Computed properties of Li3SbSe3 (R-3)

Li3SbSe3 was built from Li3SbS3 (R-3) by replacing S by Se.

How was it computed?
The geometry is from PBEsol (VASP, 520 eV cutoff) under symmetry constraints. Single-point runs followed with the hybrid HSE03 (VASP). Values from the machine-learned potential PET-OMat-S follow a separate relaxation.

Computing times, on virtual CPUs of a shared server
Method | k-points | One run
PBEsol (VASP) | 4×4×4 | 3.6 min on 1 CPU
LAK (VASP) | 4×4×4 | 6.2 min on 1 CPU
HSE03 (VASP) | 3×3×3 | 4 min on 6 CPUs
PET-OMat-S | n/a | under 1 s on 1 CPU
One run is the wall time to compute the 14-atom cell from scratch, at fixed geometry with those k-points, plus any analysis of its bands, orbitals and charges, which differs between methods.

Where are the atoms?
The crystal is trigonal (R-3). Its primitive cell in extended XYZ format, in Å:
14
Lattice="3.6823 -2.126 -6.6189 -3.6823 -2.126 -6.6189 0 4.2519 -6.6189" pbc="T T T"
Li -2.183 -0.071 -7.592
Li -1.153 1.855 -12.265
Li 1.03 1.926 -7.592
Li -1.03 -1.926 -12.265
Li 1.153 -1.855 -7.592
Li 2.183 0.071 -12.265
Se -1.417 2.307 -8.242
Se -2.706 -0.074 -11.615
Se -1.289 -2.381 -8.242
Se 1.289 2.381 -11.615
Se 2.706 0.074 -8.242
Se 1.417 -2.307 -11.615
Sb 0 0 -3.401
Sb 0 0 -16.455

What is known of its stability?
At 0 K, PET-OMat-S finds no imaginary vibration at the zone centre.

What does the calculation predict?
Method | Band gap (eV) | Formation energy (eV/atom) | Volume per atom (Å³) | Bulk modulus (GPa)
PBEsol | 1.65 | −0.851 | 22.21 | n/a
HSE03 | 2.14 | n/a | n/a | n/a
PET-OMat-S | n/a | −0.868 | 23.42 | 24

In PBEsol the gap is nearly direct; the valence edge is mainly Se p and Sb s.